Computed properties of PdCo3Ge2Si2 (Pm)

PdCo3Ge2Si2 was modelled from PdNi3Ge2Si2 (Pm; itself made from NiSi by substitution) by replacing Ni by Co.

Structure relaxed by PBE in the program VASP. Relaxed separately: the machine-learned potential SevenNet-l3i5, r2SCAN (our DFT code) and PBEsol (our DFT code).

Computing times, on virtual CPUs of a shared Intel Xeon (Granite Rapids) server
Method | k-points | One run
PBE (VASP) | 7×11×7 | not given
PBEsol (our DFT code) | 7×11×7 | 3 min on 1 CPU
r2SCAN (our DFT code) | 7×11×7 | 2.1 min on 2 CPUs
SevenNet-l3i5 | n/a | under 1 s on 1 CPU
One run is the wall time to compute the 8-atom cell from scratch, at fixed geometry with those k-points, plus any analysis of its bands, orbitals and charges, which differs between methods.

The density of states is a broadened average over interpolated bands, and can be 20% or more from the value at the Fermi level itself. The properties listed below are for a state with no moment on Co.

The crystal is monoclinic (Pm). Its primitive cell in POSCAR format:
PdCo3Ge2Si2
1.0
5.3581 0 0.0435
0 3.2445 0
0.0459 0 6.132
Si Co Ge Pd
2 3 2 1
Direct
0.7946 0.5 0.5541
0.1938 0 0.4198
0.5025 0 0.6816
0.4885 0.5 0.3084
0.0012 0.5 0.2153
0.3296 0.5 0.9362
0.6912 0 0.0917
0.9987 0 0.7929

At 0 K, SevenNet-l3i5 finds no imaginary vibration in a supercell of 16 atoms.

Formation energy (eV/atom): PBE gives −0.381, SevenNet-l3i5 gives −0.388, r2SCAN gives −0.276, PBEsol gives −0.464
Volume per atom (Å³): PBE gives 13.32, SevenNet-l3i5 gives 13.34, r2SCAN gives 12.97, PBEsol gives 12.82
Bulk modulus (GPa): SevenNet-l3i5 gives 145
Density of states at E_F (states/eV per atom): PBE gives 0.42, r2SCAN gives 0.32, PBEsol gives 0.40

It has no band gap in PBE, and the states at the Fermi level are mainly Co d.